Relaxed structures: Au4Ag

In Au4Ag, every Au atom was replaced by Li, Ni, Cu or Hg. Each began in the structure of Au4Ag, and the atoms and the lattice relaxed within its symmetry.

Au4Ag (I4/m), relaxed in PBEsol (VASP):
{"group": "I4/m", "cell": {"a": 6.453, "c": 4.057}, "sites": [["Ag", "2a", 0, 0, 0], ["Au", "8h", 0.1003, 0.7003, 0.5]]}

Au4Ag (I4/m), relaxed in SOGGA (VASP):
{"group": "I4/m", "cell": {"a": 6.42, "c": 4.036}, "sites": [["Ag", "2a", 0, 0, 0], ["Au", "8h", 0.1002, 0.7003, 0.5]]}

Li4Ag (I4/m), relaxed in r2SCAN (VASP):
{"group": "I4/m", "cell": {"a": 6.385, "c": 4.15}, "sites": [["Ag", "2a", 0, 0, 0], ["Li", "8h", 0.1066, 0.708, 0.5]]}

Li4Ag (I4/m), relaxed in PBEsol (VASP):
{"group": "I4/m", "cell": {"a": 6.355, "c": 4.131}, "sites": [["Ag", "2a", 0, 0, 0], ["Li", "8h", 0.1064, 0.7096, 0.5]]}

Li4Ag (I4/m), relaxed in SOGGA (VASP):
{"group": "I4/m", "cell": {"a": 6.356, "c": 4.117}, "sites": [["Ag", "2a", 0, 0, 0], ["Li", "8h", 0.1058, 0.7091, 0.5]]}

Ni4Ag (I4/m), spin-polarized, relaxed in PBEsol (VASP):
{"group": "I4/m", "cell": {"a": 5.715, "c": 3.562}, "sites": [["Ag", "2a", 0, 0, 0], ["Ni", "8h", 0.0948, 0.6901, 0.5]]}

Ni4Ag (I4/m), spin-polarized, relaxed in SOGGA (VASP):
{"group": "I4/m", "cell": {"a": 5.693, "c": 3.553}, "sites": [["Ag", "2a", 0, 0, 0], ["Ni", "8h", 0.0949, 0.6905, 0.5]]}

Cu4Ag (I4/m), relaxed in r2SCAN (VASP):
{"group": "I4/m", "cell": {"a": 5.88, "c": 3.669}, "sites": [["Ag", "2a", 0, 0, 0], ["Cu", "8h", 0.0954, 0.6926, 0.5]]}

Cu4Ag (I4/m), relaxed in PBEsol (VASP):
{"group": "I4/m", "cell": {"a": 5.828, "c": 3.672}, "sites": [["Ag", "2a", 0, 0, 0], ["Cu", "8h", 0.0949, 0.6937, 0.5]]}

Cu4Ag (I4/m), relaxed in SOGGA (VASP):
{"group": "I4/m", "cell": {"a": 5.802, "c": 3.661}, "sites": [["Ag", "2a", 0, 0, 0], ["Cu", "8h", 0.095, 0.694, 0.5]]}

Hg4Ag (I4/m), unstable to distortion according to a learned potential, relaxed in PBEsol (VASP):
{"group": "I4/m", "cell": {"a": 6.953, "c": 4.392}, "sites": [["Ag", "2a", 0, 0, 0], ["Hg", "8h", 0.1061, 0.7059, 0.5]]}

Hg4Ag (I4/m), unstable to distortion according to a learned potential, relaxed in SOGGA (VASP):
{"group": "I4/m", "cell": {"a": 6.891, "c": 4.348}, "sites": [["Ag", "2a", 0, 0, 0], ["Hg", "8h", 0.105, 0.7052, 0.5]]}

Li4Ag (I4/m), held on the lattice of Au4Ag, relaxed in r2SCAN (VASP):
{"group": "I4/m", "cell": {"a": 6.528, "c": 4.108}, "sites": [["Ag", "2a", 0, 0, 0], ["Li", "8h", 0.1053, 0.7101, 0.5]]}

Li4Ag (I4/m), held on the lattice of Au4Ag, relaxed in PBEsol (VASP):
{"group": "I4/m", "cell": {"a": 6.452, "c": 4.058}, "sites": [["Ag", "2a", 0, 0, 0], ["Li", "8h", 0.1057, 0.7103, 0.5]]}

Li4Ag (I4/m), held on the lattice of Au4Ag, relaxed in SOGGA (VASP):
{"group": "I4/m", "cell": {"a": 6.42, "c": 4.036}, "sites": [["Ag", "2a", 0, 0, 0], ["Li", "8h", 0.1051, 0.7095, 0.5]]}
